Relaxed structures: Ti2Ni2In

In Ti2Ni2In, every Ni atom was replaced by Fe, Ru or Pt. Each began in the structure of Ti2Ni2In, and the atoms and the lattice relaxed within its symmetry.

Ti2Ni2In (P4/mbm), relaxed in LDA (VASP):
{"group": "P4/mbm", "cell": {"a": 6.817, "c": 3.021}, "sites": [["In", "2b", 0, 0, 0.5], ["Ni", "4h", 0.1261, 0.3739, 0.5], ["Ti", "4g", 0.1647, 0.6647, 0]]}

Ti2Ni2In (P4/mbm), relaxed in OFR2 (VASP):
{"group": "P4/mbm", "cell": {"a": 6.897, "c": 3.058}, "sites": [["In", "2b", 0, 0, 0.5], ["Ni", "4h", 0.1264, 0.3736, 0.5], ["Ti", "4g", 0.1641, 0.6641, 0]]}

Ti2Ru2In (P4/mbm), unstable to distortion according to a learned potential, relaxed in PBEsol (GPAW):
{"group": "P4/mbm", "cell": {"a": 7.279, "c": 3.008}, "sites": [["In", "2b", 0, 0, 0.5], ["Ru", "4h", 0.142, 0.358, 0.5], ["Ti", "4g", 0.1526, 0.6526, 0]]}

Ti2Pt2In (P4/mbm), relaxed in PBEsol (GPAW):
{"group": "P4/mbm", "cell": {"a": 7.417, "c": 3.04}, "sites": [["In", "2b", 0, 0, 0.5], ["Pt", "4h", 0.1301, 0.3699, 0.5], ["Ti", "4g", 0.1666, 0.6666, 0]]}

Ti2Pt2In (P4/mbm), relaxed in LDA (VASP):
{"group": "P4/mbm", "cell": {"a": 7.432, "c": 2.959}, "sites": [["In", "2b", 0, 0, 0.5], ["Pt", "4h", 0.1297, 0.3703, 0.5], ["Ti", "4g", 0.1664, 0.6664, 0]]}

Ti2Pt2In (P4/mbm), relaxed in OFR2 (VASP):
{"group": "P4/mbm", "cell": {"a": 7.407, "c": 3.068}, "sites": [["In", "2b", 0, 0, 0.5], ["Pt", "4h", 0.1306, 0.3694, 0.5], ["Ti", "4g", 0.1665, 0.6665, 0]]}

Ti2Ru2In (P4/mbm), held on the lattice of Ti2Ni2In, relaxed in r2SCAN (VASP):
{"group": "P4/mbm", "cell": {"a": 6.931, "c": 3.075}, "sites": [["In", "2b", 0, 0, 0.5], ["Ru", "4h", 0.1414, 0.3586, 0.5], ["Ti", "4g", 0.1576, 0.6576, 0]]}

Ti2Ru2In (P4/mbm), held on the lattice of Ti2Ni2In, relaxed in PBEsol (GPAW):
{"group": "P4/mbm", "cell": {"a": 6.885, "c": 3.049}, "sites": [["In", "2b", 0, 0, 0.5], ["Ru", "4h", 0.1406, 0.3594, 0.5], ["Ti", "4g", 0.1586, 0.6586, 0]]}
